Relaxed structures: PtS

In PtS, one Pt atom in 16 (site 3 of 3) was replaced by Si, Cr or Zn. All runs used one cell of 32 atoms, in which the atoms and the lattice relaxed.

PtS (P42/m), relaxed in CAM-B3LYP:
{"group": "P4_2/m", "cell": {"a": 6.495, "c": 6.655}, "sites": [["Pt", "2c", 0, 0.5, 0], ["Pt", "2e", 0, 0, 0.25], ["Pt", "4j", 0.2549, 0.4678, 0.5], ["S", "8k", 0.1926, 0.6918, 0.2265]]}

Si substituting for Pt (site 3 of 3) in PtS (P42/m), 1 in 16, relaxed in r2SCAN:
32
Lattice="-6.4878 6.4297 0 -6.5069 -6.449 0 -0.0096 -6.4394 6.6189" pbc="T T T"
Pt -6.5 -3.251 0
Pt -3.085 -1.78 0
Pt -9.551 -1.676 0
Pt -3.447 1.603 0
Si -9.89 2.22 0
Pt -6.49 3.188 0
S -5.264 -4.471 1.528
S -7.757 -2.01 1.504
S -1.243 -1.997 1.513
S -5.239 1.948 1.502
Pt -6.512 -6.458 1.644
Pt -6.494 -0.032 1.663
S -8.51 -5.229 1.805
S -10.996 -1.262 1.785
S -4.505 -1.259 1.826
S -8.475 1.212 1.808
Pt -8.154 -3.444 3.305
Pt -1.657 -3.434 3.314
Pt -11.358 -3.048 3.292
Pt -4.861 -3.039 3.327
Pt -9.752 -0.028 3.299
Pt -3.254 -0.018 3.32
S -4.514 -7.698 4.793
S -8.485 -5.227 4.811
S -2.013 -5.22 4.814
S -4.498 -1.253 4.834
Pt -6.503 -6.471 4.956
Pt -6.502 -0.019 4.975
S -7.766 -8.449 5.115
S -11.762 -4.48 5.09
S -5.249 -4.492 5.116
S -7.74 -2.007 5.106

Si substituting for Pt (site 3 of 3) in PtS (P42/m), 1 in 16, relaxed in PBEsol:
32
Lattice="-6.4258 6.3811 0 -6.4486 -6.4041 0 -0.0114 -6.3926 6.569" pbc="T T T"
Pt -6.431 -3.234 0
Pt -3.072 -1.752 0
Pt -9.477 -1.686 0
Pt -3.403 1.593 0
Si -9.763 2.196 0
Pt -6.435 3.165 0
S -5.2 -4.45 1.515
S -7.69 -1.997 1.49
S -1.243 -1.97 1.499
S -5.186 1.924 1.489
Pt -6.451 -6.411 1.63
Pt -6.437 -0.034 1.646
S -8.428 -5.184 1.798
S -10.903 -1.269 1.772
S -4.471 -1.255 1.817
S -8.395 1.21 1.788
Pt -8.084 -3.406 3.285
Pt -1.647 -3.394 3.284
Pt -11.252 -3.044 3.268
Pt -4.815 -3.032 3.301
Pt -9.665 -0.028 3.268
Pt -3.228 -0.017 3.301
S -4.482 -7.648 4.752
S -8.407 -5.182 4.781
S -1.99 -5.172 4.771
S -4.466 -1.258 4.797
Pt -6.448 -6.427 4.923
Pt -6.44 -0.018 4.939
S -7.701 -8.389 5.079
S -11.637 -4.461 5.054
S -5.197 -4.468 5.08
S -7.68 -1.981 5.07

Si substituting for Pt (site 3 of 3) in PtS (P42/m), 1 in 16, relaxed in r2SCAN+rVV10:
32
Lattice="-6.4571 6.4049 0 -6.4812 -6.4292 0 -0.0121 -6.417 6.5931" pbc="T T T"
Pt -6.47 -3.245 0
Pt -3.076 -1.77 0
Pt -9.515 -1.68 0
Pt -3.428 1.598 0
Si -9.832 2.201 0
Pt -6.461 3.178 0
S -5.234 -4.462 1.521
S -7.726 -2.007 1.501
S -1.242 -1.983 1.509
S -5.214 1.936 1.499
Pt -6.485 -6.437 1.639
Pt -6.467 -0.034 1.653
S -8.474 -5.21 1.799
S -10.952 -1.268 1.776
S -4.487 -1.257 1.817
S -8.443 1.208 1.789
Pt -8.124 -3.43 3.296
Pt -1.655 -3.418 3.297
Pt -11.307 -3.046 3.281
Pt -4.838 -3.034 3.312
Pt -9.712 -0.03 3.283
Pt -3.243 -0.018 3.31
S -4.499 -7.674 4.776
S -8.455 -5.209 4.804
S -2.005 -5.198 4.794
S -4.483 -1.256 4.817
Pt -6.479 -6.451 4.94
Pt -6.473 -0.02 4.954
S -7.738 -8.424 5.092
S -11.703 -4.474 5.072
S -5.226 -4.481 5.094
S -7.711 -1.996 5.084

Si substituting for Pt (site 3 of 3) in PtS (P42/m), 1 in 16, relaxed in HSE06:
32
Lattice="-6.4598 6.4178 0 -6.4784 -6.4366 0 -0.0093 -6.4272 6.5987" pbc="T T T"
Pt -6.473 -3.244 0
Pt -3.066 -1.76 0
Pt -9.506 -1.655 0
Pt -3.437 1.595 0
Si -9.839 2.219 0
Pt -6.466 3.18 0
S -5.249 -4.469 1.522
S -7.721 -2.002 1.496
S -1.24 -1.993 1.502
S -5.218 1.945 1.494
Pt -6.487 -6.446 1.65
Pt -6.462 -0.031 1.663
S -8.476 -5.22 1.804
S -10.949 -1.258 1.789
S -4.48 -1.258 1.815
S -8.434 1.206 1.813
Pt -8.117 -3.442 3.292
Pt -1.648 -3.433 3.307
Pt -11.312 -3.042 3.286
Pt -4.843 -3.033 3.313
Pt -9.708 -0.031 3.293
Pt -3.239 -0.021 3.306
S -4.489 -7.685 4.784
S -8.443 -5.221 4.786
S -2.007 -5.211 4.795
S -4.48 -1.249 4.809
Pt -6.471 -6.458 4.935
Pt -6.477 -0.019 4.949
S -7.731 -8.429 5.103
S -11.718 -4.478 5.077
S -5.228 -4.482 5.105
S -7.709 -2.002 5.097

Cr substituting for Pt (site 3 of 3) in PtS (P42/m), 1 in 16, spin-polarized, relaxed in r2SCAN:
32
Lattice="-6.4787 6.4263 0 -6.4756 -6.4231 0 0.0016 -6.4247 6.6504" pbc="T T T"
Pt -6.475 -3.21 0
Pt -3.05 -1.671 0
Pt -9.52 -1.603 0
Pt -3.432 1.641 0
Cr -9.879 1.72 0
Pt -6.489 3.195 0
S -5.25 -4.443 1.54
S -7.727 -1.966 1.504
S -1.257 -1.995 1.511
S -5.223 1.975 1.506
Pt -6.492 -6.425 1.658
Pt -6.461 -0.005 1.687
S -8.475 -5.185 1.803
S -4.486 -1.256 1.818
S -10.961 -1.223 1.811
S -8.431 1.237 1.858
Pt -3.237 -6.428 3.34
Pt -8.128 -3.401 3.303
Pt -1.651 -3.402 3.348
Pt -11.316 -3.018 3.305
Pt -4.839 -3.02 3.345
Pt -3.238 -0.004 3.31
S -4.484 -7.681 4.832
S -8.429 -5.187 4.792
S -1.998 -5.187 4.848
S -4.484 -1.224 4.84
Pt -6.459 -6.43 4.964
Pt -6.493 0 4.992
S -7.725 -8.391 5.147
S -11.727 -4.441 5.111
S -5.222 -4.45 5.145
S -7.734 -1.993 5.139

Cr substituting for Pt (site 3 of 3) in PtS (P42/m), 1 in 16, spin-polarized, relaxed in PBEsol:
32
Lattice="-6.4103 6.3792 0 -6.4079 -6.3769 0 0.0012 -6.378 6.6025" pbc="T T T"
Pt -6.394 -3.192 0
Pt -3.036 -1.657 0
Pt -9.433 -1.605 0
Pt -3.383 1.631 0
Cr -9.75 1.742 0
Pt -6.428 3.171 0
S -5.167 -4.423 1.518
S -7.65 -1.952 1.49
S -1.254 -1.969 1.499
S -5.164 1.952 1.493
Pt -6.419 -6.379 1.642
Pt -6.399 -0.005 1.672
S -8.379 -5.139 1.796
S -4.448 -1.254 1.81
S -10.853 -1.229 1.799
S -8.351 1.24 1.833
Pt -3.206 -6.382 3.311
Pt -8.049 -3.362 3.283
Pt -1.64 -3.363 3.32
Pt -11.193 -3.014 3.284
Pt -4.784 -3.015 3.319
Pt -3.207 -0.004 3.291
S -4.447 -7.632 4.792
S -8.35 -5.138 4.77
S -1.97 -5.14 4.806
S -4.444 -1.23 4.804
Pt -6.398 -6.383 4.93
Pt -6.42 -0.001 4.96
S -7.649 -8.33 5.112
S -11.576 -4.421 5.085
S -5.163 -4.426 5.109
S -7.663 -1.968 5.103

Cr substituting for Pt (site 3 of 3) in PtS (P42/m), 1 in 16, spin-polarized, relaxed in r2SCAN+rVV10:
32
Lattice="-6.4513 6.4017 0 -6.4497 -6.4 0 0.0008 -6.4009 6.63" pbc="T T T"
Pt -6.446 -3.201 0
Pt -3.041 -1.664 0
Pt -9.485 -1.602 0
Pt -3.414 1.636 0
Cr -9.834 1.721 0
Pt -6.463 3.183 0
S -5.222 -4.43 1.536
S -7.697 -1.959 1.501
S -1.255 -1.985 1.509
S -5.199 1.965 1.503
Pt -6.465 -6.403 1.653
Pt -6.435 -0.006 1.681
S -8.439 -5.164 1.796
S -4.469 -1.255 1.811
S -10.918 -1.224 1.803
S -8.397 1.235 1.847
Pt -3.225 -6.405 3.329
Pt -8.098 -3.385 3.294
Pt -1.647 -3.386 3.336
Pt -11.268 -3.012 3.295
Pt -4.817 -3.013 3.335
Pt -3.226 -0.004 3.301
S -4.468 -7.655 4.819
S -8.396 -5.165 4.783
S -1.989 -5.164 4.834
S -4.467 -1.225 4.827
Pt -6.434 -6.407 4.949
Pt -6.466 -0.002 4.977
S -7.697 -8.36 5.129
S -11.673 -4.429 5.094
S -5.198 -4.436 5.127
S -7.705 -1.984 5.121

Cr substituting for Pt (site 3 of 3) in PtS (P42/m), 1 in 16, spin-polarized, relaxed in HSE06:
32
Lattice="-6.468 6.411 0 -6.4618 -6.4047 0 0.0031 -6.4078 6.634" pbc="T T T"
Pt -6.467 -3.198 0
Pt -3.034 -1.658 0
Pt -9.495 -1.595 0
Pt -3.432 1.635 0
Cr -9.871 1.698 0
Pt -6.477 3.187 0
S -5.251 -4.425 1.541
S -7.713 -1.957 1.497
S -1.254 -1.992 1.504
S -5.213 1.972 1.499
Pt -6.48 -6.407 1.656
Pt -6.445 -0.004 1.683
S -8.459 -5.17 1.799
S -4.474 -1.252 1.814
S -10.939 -1.213 1.808
S -8.406 1.233 1.864
Pt -3.227 -6.411 3.333
Pt -8.107 -3.397 3.292
Pt -1.642 -3.4 3.342
Pt -11.298 -2.999 3.296
Pt -4.834 -3.002 3.338
Pt -3.23 -0.003 3.301
S -4.471 -7.66 4.82
S -8.403 -5.175 4.77
S -1.994 -5.174 4.835
S -4.474 -1.216 4.826
Pt -6.442 -6.412 4.951
Pt -6.483 0.001 4.978
S -7.71 -8.365 5.137
S -11.716 -4.422 5.093
S -5.21 -4.435 5.135
S -7.719 -1.989 5.13

Cr substituting for Pt (site 3 of 3) in PtS (P42/m), 1 in 16, spin-polarized, relaxed in CAM-B3LYP:
32
Lattice="-6.5342 6.4728 0 -6.5286 -6.4672 0 0.0028 -6.47 6.6922" pbc="T T T"
Pt -6.536 -3.228 0
Pt -3.052 -1.68 0
Pt -9.582 -1.606 0
Pt -3.48 1.648 0
Cr -9.985 1.709 0
Pt -6.54 3.219 0
S -7.788 -1.98 1.509
S -1.26 -2.018 1.516
S -5.271 1.997 1.511
S -5.315 -4.462 1.554
Pt -6.548 -6.467 1.671
Pt -6.512 -0.003 1.695
S -8.552 -5.227 1.815
S -4.514 -1.26 1.831
S -11.046 -1.218 1.825
S -8.496 1.239 1.881
Pt -8.189 -3.444 3.321
Pt -11.416 -3.017 3.325
Pt -3.262 -0.002 3.33
Pt -3.259 -6.472 3.362
Pt -1.657 -3.447 3.371
Pt -4.885 -3.02 3.367
S -8.494 -5.231 4.811
S -4.511 -7.73 4.861
S -2.02 -5.23 4.878
S -4.515 -1.221 4.868
Pt -6.509 -6.473 4.997
Pt -6.55 0.003 5.021
S -11.846 -4.459 5.139
S -7.786 -8.45 5.183
S -5.269 -4.473 5.181
S -7.791 -2.015 5.176

Zn substituting for Pt (site 3 of 3) in PtS (P42/m), 1 in 16, relaxed in r2SCAN:
32
Lattice="-6.4957 6.4159 0 -6.4846 -6.4049 0 0.0055 -6.4104 6.6532" pbc="T T T"
Pt -6.498 -3.209 0
Pt -3.051 -1.689 0
Pt -9.543 -1.611 0
Pt -3.438 1.626 0
Zn -9.819 1.969 0
Pt -6.497 3.182 0
S -5.262 -4.424 1.539
S -7.75 -1.966 1.504
S -1.252 -2.004 1.515
S -5.235 1.963 1.507
Pt -6.502 -6.408 1.655
Pt -6.479 -0.009 1.688
S -8.492 -5.181 1.805
S -4.5 -1.26 1.824
S -10.984 -1.214 1.802
S -8.446 1.233 1.857
Pt -3.246 -6.417 3.334
Pt -8.138 -3.402 3.302
Pt -11.352 -3.008 3.301
Pt -3.252 -0.006 3.319
Pt -1.648 -3.407 3.352
Pt -4.862 -3.014 3.352
S -4.494 -7.67 4.829
S -8.441 -5.177 4.796
S -2.002 -5.187 4.849
S -4.494 -1.22 4.851
Pt -6.473 -6.42 4.965
Pt -6.507 0.003 4.998
S -7.745 -8.376 5.15
S -11.752 -4.418 5.114
S -5.23 -4.448 5.146
S -7.742 -1.998 5.138

Zn substituting for Pt (site 3 of 3) in PtS (P42/m), 1 in 16, relaxed in PBEsol:
32
Lattice="-6.4366 6.3689 0 -6.4276 -6.36 0 0.0045 -6.3644 6.6072" pbc="T T T"
Pt -6.438 -3.192 0
Pt -3.037 -1.662 0
Pt -9.471 -1.618 0
Pt -3.393 1.617 0
Zn -9.709 1.98 0
Pt -6.442 3.158 0
S -5.202 -4.402 1.524
S -7.687 -1.95 1.491
S -1.249 -1.98 1.504
S -5.183 1.94 1.495
Pt -6.442 -6.364 1.644
Pt -6.422 -0.011 1.678
S -8.41 -5.137 1.799
S -4.467 -1.257 1.814
S -10.893 -1.22 1.792
S -8.368 1.231 1.843
Pt -3.221 -6.372 3.308
Pt -8.067 -3.364 3.281
Pt -1.635 -3.369 3.326
Pt -11.25 -3.002 3.279
Pt -4.818 -3.006 3.328
Pt -3.225 -0.007 3.3
S -4.462 -7.622 4.793
S -8.364 -5.133 4.764
S -1.977 -5.142 4.809
S -4.46 -1.225 4.816
Pt -6.418 -6.376 4.929
Pt -6.447 0 4.963
S -7.683 -8.314 5.116
S -11.634 -4.397 5.083
S -5.178 -4.425 5.113
S -7.681 -1.975 5.104

Zn substituting for Pt (site 3 of 3) in PtS (P42/m), 1 in 16, relaxed in r2SCAN+rVV10:
32
Lattice="-6.4676 6.3907 0 -6.4594 -6.3827 0 0.0041 -6.3867 6.6311" pbc="T T T"
Pt -6.471 -3.201 0
Pt -3.042 -1.679 0
Pt -9.507 -1.611 0
Pt -3.42 1.62 0
Zn -9.774 1.969 0
Pt -6.469 3.17 0
S -5.234 -4.413 1.534
S -7.721 -1.96 1.501
S -1.25 -1.993 1.513
S -5.211 1.952 1.504
Pt -6.476 -6.386 1.65
Pt -6.453 -0.011 1.682
S -8.456 -5.161 1.799
S -4.483 -1.258 1.816
S -10.941 -1.217 1.794
S -8.413 1.23 1.844
Pt -3.235 -6.394 3.321
Pt -8.108 -3.387 3.292
Pt -1.645 -3.391 3.339
Pt -11.304 -3.004 3.291
Pt -4.84 -3.008 3.34
Pt -3.239 -0.007 3.31
S -4.479 -7.645 4.815
S -8.409 -5.157 4.787
S -1.992 -5.165 4.833
S -4.478 -1.221 4.837
Pt -6.449 -6.397 4.949
Pt -6.48 0 4.981
S -7.717 -8.346 5.13
S -11.698 -4.409 5.097
S -5.207 -4.435 5.127
S -7.713 -1.989 5.118

Zn substituting for Pt (site 3 of 3) in PtS (P42/m), 1 in 16, relaxed in HSE06:
32
Lattice="-6.4796 6.3996 0 -6.4678 -6.3879 0 0.0059 -6.3937 6.638" pbc="T T T"
Pt -6.486 -3.195 0
Pt -3.035 -1.679 0
Pt -9.514 -1.593 0
Pt -3.437 1.624 0
Zn -9.802 1.887 0
Pt -6.482 3.175 0
S -5.259 -4.408 1.537
S -7.732 -1.954 1.496
S -1.251 -1.999 1.508
S -5.221 1.962 1.5
Pt -6.488 -6.39 1.654
Pt -6.457 -0.007 1.684
S -8.471 -5.165 1.799
S -4.484 -1.257 1.817
S -10.957 -1.205 1.803
S -8.416 1.228 1.868
Pt -3.235 -6.399 3.332
Pt -8.113 -3.396 3.291
Pt -1.64 -3.402 3.347
Pt -11.324 -2.991 3.294
Pt -4.851 -2.997 3.344
Pt -3.241 -0.005 3.306
S -4.478 -7.651 4.821
S -8.411 -5.165 4.77
S -1.997 -5.171 4.839
S -4.483 -1.211 4.835
Pt -6.452 -6.401 4.954
Pt -6.494 0.004 4.984
S -7.726 -8.348 5.142
S -11.733 -4.402 5.101
S -5.215 -4.432 5.138
S -7.724 -1.994 5.13

Zn substituting for Pt (site 3 of 3) in PtS (P42/m), 1 in 16, relaxed in CAM-B3LYP:
32
Lattice="-6.5418 6.4631 0 -6.5312 -6.4526 0 0.0053 -6.4578 6.6932" pbc="T T T"
Pt -6.547 -3.225 0
Pt -3.054 -1.701 0
Pt -9.594 -1.601 0
Pt -3.483 1.641 0
Zn -9.922 1.829 0
Pt -6.542 3.21 0
S -5.316 -4.445 1.547
S -7.801 -1.978 1.508
S -1.259 -2.022 1.517
S -5.276 1.989 1.511
Pt -6.551 -6.451 1.667
Pt -6.521 -0.005 1.694
S -8.559 -5.219 1.814
S -4.52 -1.263 1.832
S -11.058 -1.209 1.821
S -8.505 1.236 1.881
Pt -8.193 -3.44 3.32
Pt -11.431 -3.01 3.324
Pt -3.271 -0.003 3.334
Pt -3.266 -6.46 3.359
Pt -1.656 -3.446 3.373
Pt -4.895 -3.016 3.369
S -8.499 -5.222 4.812
S -4.515 -7.721 4.861
S -2.022 -5.225 4.879
S -4.521 -1.214 4.873
Pt -6.516 -6.463 4.999
Pt -6.556 0.007 5.026
S -11.853 -4.44 5.146
S -7.796 -8.435 5.185
S -5.271 -4.469 5.182
S -7.795 -2.017 5.176
